Monoclinic In2GaAl2Sb5 from first principles

This crystal was modelled from In2GaAl2As5 (Cm; itself made from AlAs by substitution) by replacing As by Sb.

VASP relaxed the cell in PBEsol, with PBE PAW potentials (Al, Ga_d, In_d, Sb), a 450 eV cutoff, Gaussian smearing of 0.02 eV. That geometry also served for the hybrid HSE06@PBE (GPAW). A copy was also relaxed with the machine-learned potential PET-OMAD-S.

Computing times, on virtual CPUs of a shared server
Method | k-points | One run
PBEsol (VASP) | 6×6×6 | not given
SCAN (VASP) | 6×6×6 | not given
HSE06@PBE (GPAW) | 4×4×4 | 32 min on 8 CPUs
PET-OMAD-S | n/a | under 1 s on 1 CPU
One run is the wall time to compute the 10-atom cell from scratch, at fixed geometry with those k-points, plus any analysis of its bands, orbitals and charges, which differs between methods.

Property | Method and value
Band gap (eV) | PBEsol gives 0.34, HSE06@PBE gives 1.00
Formation energy (eV/atom) | PBEsol gives −0.089, PET-OMAD-S gives −0.094
Volume per atom (Å³) | PBEsol gives 31.18, PET-OMAD-S gives 31.05
Bulk modulus (GPa) | PET-OMAD-S gives 46
Harmonic-mean electron mass (m_e) | PBEsol gives 0.026
Harmonic-mean hole mass (m_e) | PBEsol gives 0.06

In PBEsol the gap is direct; the valence edge is mainly Sb p.

At 0 K, PET-OMAD-S finds no imaginary vibration in a supercell of 80 atoms.

The crystal is monoclinic (Cm). Its primitive cell in extended XYZ format, in Å:
10
Lattice="0 -4.453 0 -7.3775 2.2265 0.0019 -2.0096 2.2265 -9.4895" pbc="T T T"
Al -6.013 2.227 -7.493
Al -2.669 0 -5.685
Ga -6.724 0 -3.88
Sb -2.759 0 -0.358
Sb -8.639 2.227 -7.952
Sb -5.32 0 -6.147
Sb -1.964 -2.227 -4.358
Sb -6.131 2.227 -2.526
In -9.366 0 -9.485
In -3.385 -2.227 -1.926